Relaxed structures: K2ZnO2

In K2ZnO2, every K atom was replaced by Na, Rb, Ag or Cs. Each began in the structure of K2ZnO2, and the atoms and the lattice relaxed within its symmetry.

Na2ZnO2 (Ibam), unstable to distortion according to a learned potential, relaxed in r2SCAN:
{"group": "Ibam", "cell": {"a": 5.57, "b": 8.873, "c": 5.286}, "sites": [["Na", "8j", 0.1183, 0.3489, 0.5], ["O", "8j", 0.2136, 0.1011, 0.5], ["Zn", "4a", 0, 0, 0.25]]}

Na2ZnO2 (Ibam), unstable to distortion according to a learned potential, relaxed in PBEsol:
{"group": "Ibam", "cell": {"a": 5.582, "b": 8.872, "c": 5.322}, "sites": [["Na", "8j", 0.1175, 0.3483, 0.5], ["O", "8j", 0.2128, 0.1003, 0.5], ["Zn", "4a", 0, 0, 0.25]]}

Rb2ZnO2 (Ibam), relaxed in PBEsol:
{"group": "Ibam", "cell": {"a": 6.221, "b": 10.919, "c": 5.452}, "sites": [["O", "8j", 0.1746, 0.0922, 0.5], ["Rb", "8j", 0.1485, 0.3475, 0.5], ["Zn", "4a", 0, 0, 0.25]]}

Ag2ZnO2 (Ibam), relaxed in PBEsol:
{"group": "Ibam", "cell": {"a": 5.662, "b": 10.75, "c": 5.661}, "sites": [["Ag", "8j", 0.1102, 0.258, 0], ["O", "8j", 0.129, 0.1067, 0.5], ["Zn", "4a", 0, 0, 0.25]]}

Cs2ZnO2 (Ibam), relaxed in PBEsol:
{"group": "Ibam", "cell": {"a": 7.109, "b": 11.332, "c": 5.441}, "sites": [["Cs", "8j", 0.1732, 0.3501, 0.5], ["O", "8j", 0.1517, 0.0893, 0.5], ["Zn", "4a", 0, 0, 0.25]]}

Rb2ZnO2 (Ibam), held on the lattice of K2ZnO2, relaxed in r2SCAN:
{"group": "Ibam", "cell": {"a": 5.952, "b": 10.437, "c": 5.373}, "sites": [["O", "8j", 0.1806, 0.0939, 0.5], ["Rb", "8j", 0.1386, 0.3464, 0.5], ["Zn", "4a", 0, 0, 0.25]]}

Rb2ZnO2 (Ibam), held on the lattice of K2ZnO2, relaxed in PBEsol:
{"group": "Ibam", "cell": {"a": 5.949, "b": 10.352, "c": 5.374}, "sites": [["O", "8j", 0.1823, 0.0942, 0.5], ["Rb", "8j", 0.1375, 0.3469, 0.5], ["Zn", "4a", 0, 0, 0.25]]}
